Computed properties of Cu6AsPS8 (Pm)

Cu6AsPS8 was built from Cu3PS4 (Pmn21) by replacing 50% of the P by As in an ordered pattern.

How was it computed?
GPAW relaxed the cell in PBE, with GPAW's PBE PAW data sets, plane waves to 550 eV, Gaussian smearing of 0.02 eV. That geometry also served for the hybrid HSE06 (VASP). A copy was also relaxed with the machine-learned potential PET-OMat-S.

Computing times, on virtual CPUs of a shared server
Method | k-points | One run
PBE (GPAW) | 4×4×4 | 2.7 min on 8 CPUs
r2SCAN (VASP) | 4×4×4 | not given
HSE06 (VASP) | 2×2×2 | not given
PET-OMat-S | n/a | under 1 s on 1 CPU
One run is the wall time to compute the 16-atom cell from scratch, at fixed geometry with those k-points, plus any analysis of its bands, orbitals and charges, which differs between methods.

The formation energy's elemental references include orthorhombic P and the S8 molecule.

Where are the atoms?
The crystal is monoclinic (Pm). Its primitive cell in POSCAR format:
Cu6AsPS8
1.0
7.4052 0 0
0 -6.4321 -0.0008
0 -0.0008 -6.1506
As P S Cu
1 1 8 6
Direct
0 0.3283 0.5958
0.5 0.6725 0.1009
0.253 0.1612 0.7177
0.2658 0.83 0.2161
0.5 0.3652 0.2211
0 0.6606 0.7203
0.7342 0.83 0.2161
0.747 0.1612 0.7177
0 0.3208 0.2259
0.5 0.6742 0.757
0.7444 0.1719 0.0879
0.7477 0.8256 0.5918
0.2523 0.8256 0.5918
0.2556 0.1719 0.0879
0.5 0.3468 0.5979
0 0.6542 0.0927

What does the calculation predict?
Property | Method and value
Band gap (eV) | PBE gives 0.08, HSE06 gives 1.07
Formation energy (eV/atom) | PBE gives −0.241, PET-OMat-S gives −0.244
Volume per atom (Å³) | PBE gives 18.31, PET-OMat-S gives 18.02
Bulk modulus (GPa) | PET-OMat-S gives 73

The PBE gap is so narrow that the bands may be crossed or inverted.

What is known of its stability?
At 0 K, PET-OMat-S finds no imaginary vibration in a supercell of 64 atoms.